Computed properties of Cr2AuN (Pmmn)

The starting structure is a calculated one from the Alexandria database (agm002346936).

Method
Structure relaxed by PBEsol in our DFT code. Also run on that structure: the hybrid HSE06 (our DFT code). Relaxed separately: the machine-learned potential PET-OMat-S.

Computing times, on virtual CPUs of a shared AMD EPYC server
Method | k-points | One run
PBEsol (our DFT code) | 14×10×5 | 61 s on 1 CPU
r2SCAN (VASP) | 14×10×5 | not given
OFR2 (VASP) | 14×10×5 | not given
HSE12 (our DFT code) | 8×6×3 | 92 s on 2 CPUs
HSE06 (our DFT code) | 11×8×4 | 93 s on 4 CPUs
HSE06 (VASP) | 8×6×3 | not given
PET-OMat-S | n/a | under 1 s on 1 CPU
PBEsol+DMFT (w2dynamics) | 12×10×4 | not given
One run is the wall time to compute the 8-atom cell from scratch, at fixed geometry with those k-points, plus any analysis of its bands, orbitals and charges, which differs between methods. DMFT's k-points and times are for primitive cells, which can have fewer atoms, and one run covers its bands and all the iterations of its loop.

The properties listed below are for a state without spin. A further run found that under PBEsol a magnetic state lies lower, so the missing moment comes from the set-up and isn't that functional's prediction. Bulk Cr2AuN was computed without spin, since parallel spins gain little or nothing in it. At its relaxed geometry under PBEsol, an antiparallel start keeps its moments and ends about 20 meV per magnetic atom lower, so the moment, gap and stability given are not the ground state's. HSE06 tends to make a metal's bands too wide and its moments too large, so a GGA is often nearer to measurement. The density of states is a broadened average over interpolated bands, and can be 20% or more from the value at the Fermi level itself.

Structure
{"space_group": "Pmmn (No. 59, origin choice 1)", "abc_angstrom": [2.81, 3.89, 8.179], "angles": [90, 90, 90], "sites": [["N", "2b", 0, 0.5, 0.0903], ["Cr", "2a", 0, 0, 0.0829], ["Cr", "2a", 0, 0, 0.7598], ["Au", "2a", 0, 0, 0.4089]]}

Properties
Property | PBEsol | HSE06 | PET-OMat-S
Formation energy (eV/atom) | −0.283 | n/a | −0.237
Volume per atom (Å³) | 11.18 | n/a | 12.09
Bulk modulus (GPa) | n/a | n/a | 124
Density of states at E_F (states/eV per atom) | 0.83 | 0.60 | n/a
Highest phonon at Γ (cm⁻¹) | 625 | n/a | 543

It has no band gap in PBEsol, and the states at the Fermi level are mainly Cr d. It has none in HSE06 either. Dynamical mean-field theory (PBEsol+DMFT in w2dynamics; U = 5.7 eV and J = 0.7 eV on Cr d; a static U of 6 eV on N p) describes the paramagnet at 600 K. Such results depend on U and J, and some true Mott insulators stay metals. The paramagnet is a Fermi liquid. It has a mass enhancement of 1.9 and unscreened d moments of up to 1.0 μB.

Stability
At 0 K, PBEsol finds it unstable, with imaginary vibration at the zone centre (down to 95i cm⁻¹).